Trigonal Ga2Al2PN3 from first principles

This crystal was derived from Ga2Al2PSb3 (R3m; itself made from AlSb by substitution) by replacing Sb by N.

Structure relaxed by r2SCAN in our DFT code. Relaxed separately: PBEsol (our DFT code) and the machine-learned potential PET-MAD-S 1.6.

Computing times, on virtual CPUs of a shared AMD EPYC server
Method | k-points | One run
r2SCAN (our DFT code) | 13×13×13 | 3.1 min on 1 CPU
r2SCAN (VASP) | 13×13×13 | not given
PBEsol (our DFT code) | 13×13×13 | 85 s on 1 CPU
HSE06 (our DFT code) | 11×11×11 | 73 s on 12 CPUs
HSE12s (our DFT code) | 11×11×11 | 81 s on 12 CPUs
PET-MAD-S 1.6 | n/a | under 1 s on 1 CPU
One run is the wall time to compute the 8-atom cell from scratch, at fixed geometry with those k-points, plus any analysis of its bands, orbitals and charges, which differs between methods.

The formation energy's elemental references include orthorhombic P. The density of states is a broadened average over interpolated bands, and can be 20% or more from the value at the Fermi level itself.

Property | r2SCAN | PBEsol | PET-MAD-S 1.6
Formation energy (eV/atom) | −0.791 | −0.701 | −0.841
Volume per atom (Å³) | 12.83 | 12.80 | 12.73
Bulk modulus (GPa) | n/a | n/a | 160
Density of states at E_F (states/eV per atom) | 0.07 | 0.11 | n/a

It has no band gap in r2SCAN. It has none in HSE06 or HSE12s either.

At 0 K, PET-MAD-S 1.6 finds no imaginary vibration in a supercell of 32 atoms.

The crystal is trigonal (R3m). Its primitive cell in POSCAR format:
Ga2Al2PN3
1.0
-3.2804 0 0
1.6402 -2.8409 0
1.6402 0.947 11.0158
Al P Ga N
2 1 2 3
Direct
0.4784 0.2392 0.7176
0.5076 0.7538 0.2613
0.6213 0.3107 0.932
0.0233 0.0117 0.035
0.9929 0.4965 0.4894
0.1126 0.5563 0.669
0.622 0.811 0.4331
0.1418 0.0709 0.2127